Crystal record: VPdGe (P4/nmm)

The starting structure is that of PdNiGe (P4/nmm), with Ni replaced by V.

Method
VASP relaxed the cell in r2SCAN, with PBE PAW potentials (V_sv, Ge_d, Pd), a 500 eV cutoff, Gaussian smearing of 0.1 eV. That geometry also served for LDA (GPAW). A copy was also relaxed with PBE (VASP) and the machine-learned potential PET-OMAD-S.

Computing times, on virtual CPUs of a shared server
Method | k-points | One run
r2SCAN (VASP) | 11×11×6 | not given
r2SCAN (GPAW) | 11×11×6 | 2.1 min on 8 CPUs
PBE (VASP) | 11×11×6 | not given
LDA (GPAW) | 11×11×6 | 2.8 min on 2 CPUs
rSCAN (VASP) | 11×11×6 | not given
PET-OMAD-S | n/a | under 1 s on 1 CPU
One run is the wall time to compute the 6-atom cell from scratch, at fixed geometry with those k-points, plus any analysis of its bands, orbitals and charges, which differs between methods.

A machine-learned potential finds that this structure, once disturbed, distorts and gains at least 26 meV per atom. The density of states is a broadened average over interpolated bands, and can be 20% or more from the value at the Fermi level itself. Bulk VPdGe was computed without spin, since parallel spins gain little or nothing in it. At its relaxed geometry under PBE, an antiparallel start keeps its moments and ends about 10 meV per magnetic atom lower, which may be the k-mesh's error, so whether it is magnetic is left open.

Properties
Method | Formation energy (eV/atom) | Volume per atom (Å³) | Density of states at E_F (states/eV per atom)
r2SCAN | −0.279 | 14.85 | 0.90
PBE | −0.266 | 15.19 | 0.96
PET-OMAD-S | −0.376 | 14.40 | n/a
LDA | n/a | n/a | 0.98

It has no band gap in r2SCAN, and the states at the Fermi level are mainly V d and Pd d.

Stability
At 0 K, PET-OMAD-S finds it unstable against strain.

Structure
The crystal is tetragonal, P4/nmm (No. 129, origin choice 1), with a = 3.669 Å, c = 6.619 Å. Its sites are V 2a (0, 0, 0); Ge 2c (1/2, 0, 0.287); Pd 2c (0, 1/2, 0.323).